Relaxed structures: Cu2InGaTe4

In Cu2InGaTe4, one Ga atom in 4 was replaced by Ge, Sn or Pb. All runs used one cell of 32 atoms, in which the atoms and the lattice relaxed.

Cu2InGaTe4 (I-4), relaxed in r2SCAN+rVV10:
{"group": "I-4", "cell": {"a": 6.103, "c": 12.181}, "sites": [["Cu", "2a", 0, 0, 0], ["Cu", "2c", 0, 0.5, 0.25], ["Ga", "2b", 0, 0, 0.5], ["In", "2d", 0, 0.5, 0.75], ["Te", "8g", 0.2275, 0.2623, 0.1201]]}

Ge substituting for Ga in Cu2InGaTe4 (I-4), 1 in 4, relaxed in r2SCAN:
{"group": "I-4", "cell": {"a": 8.702, "c": 24.562}, "sites": [["Cu", "4e", 0, 0, 0.2519], ["Cu", "4f", 0, 0.5, 0.0011], ["Cu", "8g", 0.2478, 0.2495, 0.8744], ["Ga", "2a", 0, 0, 0], ["Ga", "2c", 0, 0.5, 0.25], ["Ga", "2d", 0, 0.5, 0.75], ["Ge", "2b", 0, 0, 0.5], ["In", "8g", 0.247, 0.7508, 0.8745], ["Te", "8g", 0.0165, 0.2463, 0.3108], ["Te", "8g", 0.0171, 0.7463, 0.0604], ["Te", "8g", 0.0173, 0.7342, 0.5618], ["Te", "8g", 0.0175, 0.243, 0.8086]]}

Ge substituting for Ga in Cu2InGaTe4 (I-4), 1 in 4, relaxed in PBE:
{"group": "I-4", "cell": {"a": 8.79, "c": 24.85}, "sites": [["Cu", "4e", 0, 0, 0.2515], ["Cu", "4f", 0, 0.5, 0.001], ["Cu", "8g", 0.2482, 0.2497, 0.8745], ["Ga", "2a", 0, 0, 0], ["Ga", "2c", 0, 0.5, 0.25], ["Ga", "2d", 0, 0.5, 0.75], ["Ge", "2b", 0, 0, 0.5], ["In", "8g", 0.2475, 0.7509, 0.8744], ["Te", "8g", 0.0174, 0.2449, 0.3107], ["Te", "8g", 0.0177, 0.7342, 0.5617], ["Te", "8g", 0.0179, 0.745, 0.0604], ["Te", "8g", 0.0182, 0.2423, 0.8088]]}

Sn substituting for Ga in Cu2InGaTe4 (I-4), 1 in 4, relaxed in r2SCAN:
{"group": "I-4", "cell": {"a": 8.731, "c": 24.703}, "sites": [["Cu", "4e", 0, 0, 0.2543], ["Cu", "4f", 0, 0.5, 0.0019], ["Cu", "8g", 0.2447, 0.2453, 0.8731], ["Ga", "2a", 0, 0, 0], ["Ga", "2c", 0, 0.5, 0.25], ["Ga", "2d", 0, 0.5, 0.75], ["In", "8g", 0.2445, 0.7536, 0.8733], ["Sn", "2b", 0, 0, 0.5], ["Te", "8g", 0.0165, 0.2482, 0.3115], ["Te", "8g", 0.0169, 0.7466, 0.0603], ["Te", "8g", 0.0171, 0.2401, 0.8067], ["Te", "8g", 0.0174, 0.7229, 0.5657]]}

Sn substituting for Ga in Cu2InGaTe4 (I-4), 1 in 4, relaxed in PBE:
{"group": "I-4", "cell": {"a": 8.821, "c": 24.986}, "sites": [["Cu", "4e", 0, 0, 0.2536], ["Cu", "4f", 0, 0.5, 0.0019], ["Cu", "8g", 0.2455, 0.2458, 0.8732], ["Ga", "2a", 0, 0, 0], ["Ga", "2c", 0, 0.5, 0.25], ["Ga", "2d", 0, 0.5, 0.75], ["In", "8g", 0.2454, 0.7534, 0.8733], ["Sn", "2b", 0, 0, 0.5], ["Te", "8g", 0.0176, 0.2465, 0.3113], ["Te", "8g", 0.0177, 0.7454, 0.0604], ["Te", "8g", 0.0178, 0.2397, 0.8072], ["Te", "8g", 0.0179, 0.7229, 0.5654]]}

Pb substituting for Ga in Cu2InGaTe4 (I-4), 1 in 4, relaxed in r2SCAN:
{"group": "I-4", "cell": {"a": 8.739, "c": 24.779}, "sites": [["Cu", "4e", 0, 0, 0.2555], ["Cu", "4f", 0, 0.5, 0.0017], ["Cu", "8g", 0.2434, 0.2436, 0.8724], ["Ga", "2a", 0, 0, 0], ["Ga", "2c", 0, 0.5, 0.25], ["Ga", "2d", 0, 0.5, 0.75], ["In", "8g", 0.2432, 0.7541, 0.873], ["Pb", "2b", 0, 0, 0.5], ["Te", "8g", 0.0163, 0.2492, 0.3118], ["Te", "8g", 0.0168, 0.7467, 0.0603], ["Te", "8g", 0.0169, 0.2386, 0.8058], ["Te", "8g", 0.0181, 0.7177, 0.5677]]}

Pb substituting for Ga in Cu2InGaTe4 (I-4), 1 in 4, relaxed in PBE:
{"group": "I-4", "cell": {"a": 8.824, "c": 25.082}, "sites": [["Cu", "4e", 0, 0, 0.255], ["Cu", "4f", 0, 0.5, 0.0022], ["Cu", "8g", 0.2436, 0.2443, 0.8725], ["Ga", "2a", 0, 0, 0], ["Ga", "2c", 0, 0.5, 0.25], ["Ga", "2d", 0, 0.5, 0.75], ["In", "8g", 0.2436, 0.7535, 0.8731], ["Pb", "2b", 0, 0, 0.5], ["Te", "8g", 0.0173, 0.2476, 0.3118], ["Te", "8g", 0.0175, 0.2378, 0.8061], ["Te", "8g", 0.0176, 0.7457, 0.0605], ["Te", "8g", 0.0187, 0.7167, 0.5673]]}

Pb substituting for Ga in Cu2InGaTe4 (I-4), 1 in 4, relaxed in r2SCAN+rVV10:
{"group": "I-4", "cell": {"a": 8.69, "c": 24.632}, "sites": [["Cu", "4e", 0, 0, 0.2559], ["Cu", "4f", 0, 0.5, 0.002], ["Cu", "8g", 0.2429, 0.2433, 0.8724], ["Ga", "2a", 0, 0, 0], ["Ga", "2c", 0, 0.5, 0.25], ["Ga", "2d", 0, 0.5, 0.75], ["In", "8g", 0.2431, 0.7543, 0.873], ["Pb", "2b", 0, 0, 0.5], ["Te", "8g", 0.0167, 0.2492, 0.312], ["Te", "8g", 0.017, 0.2381, 0.8056], ["Te", "8g", 0.0173, 0.7465, 0.0602], ["Te", "8g", 0.0185, 0.7173, 0.5676]]}
